Relaxed structures: Na2Fe2OSe2

One point defect at a time was put into Na2Fe2OSe2: Na vacancy; Se vacancy; Fe interstitial. The perfect cell has 35 atoms. Its lattice was held, and the atoms relaxed.

A neutral Na vacancy in Na2Fe2OSe2 (I4/mmm), 35-atom cell, spin-polarized, relaxed in PBEsol:
{"group": "I4", "cell": {"a": 8.952, "c": 14.687}, "sites": [["Fe", "4b", 0, 0.5, 0.1001], ["Fe", "8c", 0.0987, 0.8024, 0.6013], ["Fe", "8c", 0.0989, 0.7996, 0.1024], ["Na", "2a", 0, 0, 0.4272], ["Na", "8c", 0.0993, 0.2926, 0.9248], ["Na", "8c", 0.1006, 0.3024, 0.2729], ["O", "2a", 0, 0, 0.5912], ["O", "8c", 0.1018, 0.3, 0.1003], ["Se", "2a", 0, 0, 0.2255], ["Se", "2a", 0, 0, 0.9866], ["Se", "8c", 0.0992, 0.3025, 0.4784], ["Se", "8c", 0.0997, 0.2978, 0.7191]]}

A neutral Se vacancy in Na2Fe2OSe2 (I4/mmm), 35-atom cell, spin-polarized, relaxed in PBEsol:
{"group": "I4", "cell": {"a": 8.952, "c": 14.687}, "sites": [["Fe", "4b", 0, 0.5, 0.0999], ["Fe", "8c", 0.1035, 0.7983, 0.6001], ["Fe", "8c", 0.1071, 0.7877, 0.105], ["Na", "2a", 0, 0, 0.4294], ["Na", "2a", 0, 0, 0.7623], ["Na", "8c", 0.0995, 0.2973, 0.2734], ["Na", "8c", 0.0998, 0.3025, 0.9297], ["O", "2a", 0, 0, 0.5972], ["O", "8c", 0.0966, 0.2945, 0.095], ["Se", "2a", 0, 0, 0.2199], ["Se", "8c", 0.096, 0.2995, 0.7237], ["Se", "8c", 0.1054, 0.3017, 0.4763]]}

A neutral Fe interstitial in Na2Fe2OSe2 (I4/mmm), 35-atom cell, spin-polarized, relaxed in PBEsol:
{"group": "I-4", "cell": {"a": 8.952, "c": 14.687}, "sites": [["Fe", "2c", 0, 0.5, 0.25], ["Fe", "4f", 0, 0.5, 0.009], ["Fe", "8g", 0.0797, 0.7936, 0.0087], ["Fe", "8g", 0.0976, 0.7925, 0.4954], ["Na", "4e", 0, 0, 0.174], ["Na", "8g", 0.0996, 0.2988, 0.6698], ["Na", "8g", 0.1221, 0.2676, 0.3359], ["O", "2a", 0, 0, 0], ["O", "8g", 0.1073, 0.2984, 0.4986], ["Se", "4e", 0, 0, 0.3804], ["Se", "8g", 0.0902, 0.3016, 0.8805], ["Se", "8g", 0.0945, 0.3146, 0.139]]}
